Cubic Lu3V3Sb4 from first principles

The starting structure is that of Dy3Cu3Sb4 (I-43d), with Cu replaced by V, and Dy replaced by Lu.

VASP relaxed the atoms and the lattice in PBE, with PBE PAW potentials (V_pv, Sb, Lu_3), a 520 eV cutoff, Gaussian smearing of 0.1 eV and 4×4×4 k-points along the computed cell's own vectors. The spins are collinear and spin–orbit coupling is left out, so no moment has an orbital part. An atom's moment is the part within a sphere round it, so the atoms' moments needn't add up to the cell's. In a test, such moments on V to Ni lay typically 0.2 to 0.4 μB from measured ordered moments. In a test, a search of spin orders like the one below ended with antiparallel spins for three in four known antiferromagnets, and with parallel ones for seven in eight ferromagnets.

Computing times, on virtual CPUs of a shared Intel Xeon server
Method | k-points | Work | Runs | Total CPU time
PBE (VASP) | 4×4×4 | 1 cell of 20 atoms, relaxed | 5 | 5 h
A total includes any relaxation, mostly from another method's geometry, and further runs for band edges, spin states, other properties or references, whose cells and meshes can differ.

The PBE formation energy is against the pure elements, each relaxed by the same method, and has no fitted corrections. In a test on known compounds, such values lay typically 0.05 eV per atom from measured enthalpies, and over 0.18 in one case of ten. It doesn't show whether the crystal is stable against other compounds.

Net spin moment of the 20-atom cell: PBE gives 21.64 μB
Formation energy: PBE gives −0.172 eV/atom
Volume: PBE gives 25.08 Å³ per atom

In PBE the state given has parallel spins, and no gap or one of under 0.1 eV. Its spins started with sizes of 2.5 μB on V. The crystal was first relaxed from a start with parallel spins, and two other patterns of signs were then tried at that geometry. The first state is the one given. The nearest other had antiparallel spins that don't cancel, with a net moment of 13.77 μB for this cell, and lay 62 meV per atom of V above it. An order that wasn't tried may lie lower. The relaxation kept the symmetry of the atoms and their starting spins. Any distortions of under 0.02 Å were then averaged out.

The crystal is cubic (I-43d). Its 20-atom cell in JSON:
{"lattice_angstrom": [[-5.0056, 5.0056, 5.0056], [5.0056, -5.0056, 5.0056], [5.0056, 5.0056, -5.0056]], "species": ["V", "V", "V", "V", "V", "V", "Sb", "Sb", "Sb", "Sb", "Sb", "Sb", "Sb", "Sb", "Lu", "Lu", "Lu", "Lu", "Lu", "Lu"], "fractional": [[0.375, 0.25, 0.625], [0.125, 0.75, 0.875], [0.25, 0.625, 0.375], [0.75, 0.875, 0.125], [0.625, 0.375, 0.25], [0.875, 0.125, 0.75], [0.6209, 0.5, 0.0], [0.5, 0.0, 0.6209], [0.0, 0.6209, 0.5], [0.8791, 0.8791, 0.8791], [0.5, 0.0, 0.1209], [0.1209, 0.5, 0.0], [0.0, 0.1209, 0.5], [0.3791, 0.3791, 0.3791], [0.875, 0.25, 0.125], [0.625, 0.75, 0.375], [0.25, 0.125, 0.875], [0.75, 0.375, 0.625], [0.125, 0.875, 0.25], [0.375, 0.625, 0.75]]}

Spin moments in μB, in the same order of atoms:
PBE: 2.48 2.48 2.48 2.48 2.48 2.48 −0.08 −0.08 −0.08 −0.08 −0.08 −0.08 −0.08 −0.08 0.49 0.49 0.49 0.49 0.49 0.49